Relaxed structures: In4GaAlN6

One point defect at a time was put into In4GaAlN6: N vacancy (next to 1 Al and 3 In); N vacancy (next to 1 Ga and 3 In). The perfect cell has 36 atoms. Its lattice was held, and the atoms relaxed.

A neutral N vacancy (next to 1 Al and 3 In) in In4GaAlN6 (P3), 36-atom cell, relaxed in r2SCAN:
{"group": "R3", "cell": {"a": 10.212, "c": 16.601}, "sites": [["Al", "3a", 0, 0, 0.3302], ["Al", "3a", 0, 0, 0.6813], ["Al", "3a", 0, 0, 0.9987], ["Ga", "9b", 0.0001, 0.333, 0.9988], ["In", "9b", 0, 0.6651, 0.6667], ["In", "9b", 0.2015, 0.097, 0.4996], ["In", "9b", 0.2181, 0.1042, 0.1652], ["In", "9b", 0.2192, 0.4461, 0.5011], ["N", "3a", 0, 0, 0.2177], ["N", "3a", 0, 0, 0.8852], ["N", "9b", 0.0054, 0.6695, 0.203], ["N", "9b", 0.0062, 0.3369, 0.2151], ["N", "9b", 0.2075, 0.0903, 0.701], ["N", "9b", 0.2075, 0.0893, 0.367], ["N", "9b", 0.208, 0.0902, 0.034]]}

A neutral N vacancy (next to 1 Al and 3 In) in In4GaAlN6 (P3), 36-atom cell, relaxed in PBEsol:
{"group": "R3", "cell": {"a": 10.194, "c": 16.585}, "sites": [["Al", "3a", 0, 0, 0.3305], ["Al", "3a", 0, 0, 0.6803], ["Al", "3a", 0, 0, 0.9989], ["Ga", "9b", 0.0001, 0.3329, 0.9989], ["In", "9b", 0.0001, 0.6653, 0.6667], ["In", "9b", 0.2014, 0.097, 0.4996], ["In", "9b", 0.2182, 0.1045, 0.1651], ["In", "9b", 0.2194, 0.4463, 0.5008], ["N", "3a", 0, 0, 0.2176], ["N", "3a", 0, 0, 0.885], ["N", "9b", 0.0054, 0.6694, 0.2031], ["N", "9b", 0.0061, 0.3369, 0.215], ["N", "9b", 0.2081, 0.09, 0.3673], ["N", "9b", 0.2083, 0.091, 0.701], ["N", "9b", 0.2086, 0.0908, 0.0342]]}

A neutral N vacancy (next to 1 Ga and 3 In) in In4GaAlN6 (P3), 36-atom cell, relaxed in r2SCAN:
{"group": "R3", "cell": {"a": 10.212, "c": 16.601}, "sites": [["Al", "9b", 0.0002, 0.6674, 0.6652], ["Ga", "3a", 0, 0, 0.33], ["Ga", "3a", 0, 0, 0.6781], ["Ga", "3a", 0, 0, 0.9995], ["In", "9b", 0.0016, 0.3336, 0.0002], ["In", "9b", 0.203, 0.1063, 0.4995], ["In", "9b", 0.2169, 0.7708, 0.8319], ["In", "9b", 0.2174, 0.7729, 0.5012], ["N", "3a", 0, 0, 0.2139], ["N", "3a", 0, 0, 0.8823], ["N", "9b", 0.0056, 0.3359, 0.2031], ["N", "9b", 0.0066, 0.6693, 0.2186], ["N", "9b", 0.2073, 0.7555, 0.0337], ["N", "9b", 0.2077, 0.7571, 0.7008], ["N", "9b", 0.2089, 0.7568, 0.3682]]}

A neutral N vacancy (next to 1 Ga and 3 In) in In4GaAlN6 (P3), 36-atom cell, relaxed in PBEsol:
{"group": "R3", "cell": {"a": 10.194, "c": 16.585}, "sites": [["Al", "9b", 0.0002, 0.6673, 0.6654], ["Ga", "3a", 0, 0, 0.3301], ["Ga", "3a", 0, 0, 0.6776], ["Ga", "3a", 0, 0, 0.9996], ["In", "9b", 0.0015, 0.3335, 0.0002], ["In", "9b", 0.2028, 0.1061, 0.4995], ["In", "9b", 0.2171, 0.7711, 0.8318], ["In", "9b", 0.2176, 0.773, 0.5009], ["N", "3a", 0, 0, 0.2138], ["N", "3a", 0, 0, 0.8822], ["N", "9b", 0.0056, 0.3361, 0.2032], ["N", "9b", 0.0065, 0.6693, 0.2183], ["N", "9b", 0.208, 0.7561, 0.034], ["N", "9b", 0.2083, 0.7577, 0.7009], ["N", "9b", 0.2094, 0.7575, 0.3682]]}
